Relaxed structures: MnHgTe2

Films of MnHgTe2 with (11-20) faces were cut to different thicknesses. Each has the bulk's composition, and bare surfaces. Indices refer to the conventional cell of the ordered crystal (R3m). On the cubic axes of the simpler crystal in which Mn and Hg aren't told apart, (11-20) is of the type {110}. The in-plane lattice was held at the bulk's, and all atoms relaxed.

The (11-20) surface of MnHgTe2 (R3m), 4.5 Å film, spin-polarized, not the ground state, relaxed in PBEsol (GPAW):
8
Lattice="7.7058 0.0034 0 -2.6562 7.3671 0 0 0 15.2648" pbc="T T F"
Te -1.083 6.312 6.176
Te 3.931 2.608 6.309
Mn 3.609 0.181 7.334
Hg 6.233 3.799 7.3
Mn 2.28 3.864 7.931
Hg 7.561 0.115 7.965
Te 2.603 6.292 8.956
Te 0.245 2.629 9.088

The (11-20) surface of MnHgTe2 (R3m), 6.8 Å film, spin-polarized, not the ground state, relaxed in PBEsol (GPAW):
12
Lattice="7.7058 0.0034 0 -2.6562 7.3671 0 0 0 17.5295" pbc="T T F"
Te -1.291 6.512 6.243
Te 3.698 2.666 6.398
Hg 6.103 3.87 6.979
Mn 3.663 0.119 7.091
Te 0.207 2.711 8.765
Mn 2.76 3.527 8.765
Te 2.671 6.261 8.765
Hg -2.275 7.23 8.765
Mn 3.663 0.119 10.438
Hg 6.103 3.87 10.551
Te 3.698 2.666 11.132
Te -1.291 6.512 11.286

The (11-20) surface of MnHgTe2 (R3m), 9.1 Å film, spin-polarized, not the ground state, relaxed in PBEsol (GPAW):
16
Lattice="7.7058 0.0034 0 -2.6562 7.3671 0 0 0 19.7943" pbc="T T F"
Te -1.254 6.467 6.173
Te 3.743 2.651 6.367
Hg 6.091 3.893 7.119
Mn 3.49 0.204 7.361
Hg -2.524 7.333 8.483
Mn 2.711 3.579 8.634
Te 0.181 2.755 8.907
Te 2.578 6.282 8.912
Te 3.907 2.598 10.882
Te -1.147 6.438 10.887
Mn 1.383 7.262 11.16
Hg -1.196 3.649 11.311
Mn 2.162 3.888 12.433
Hg 7.419 0.21 12.675
Te 2.415 6.335 13.428
Te 0.074 2.783 13.621
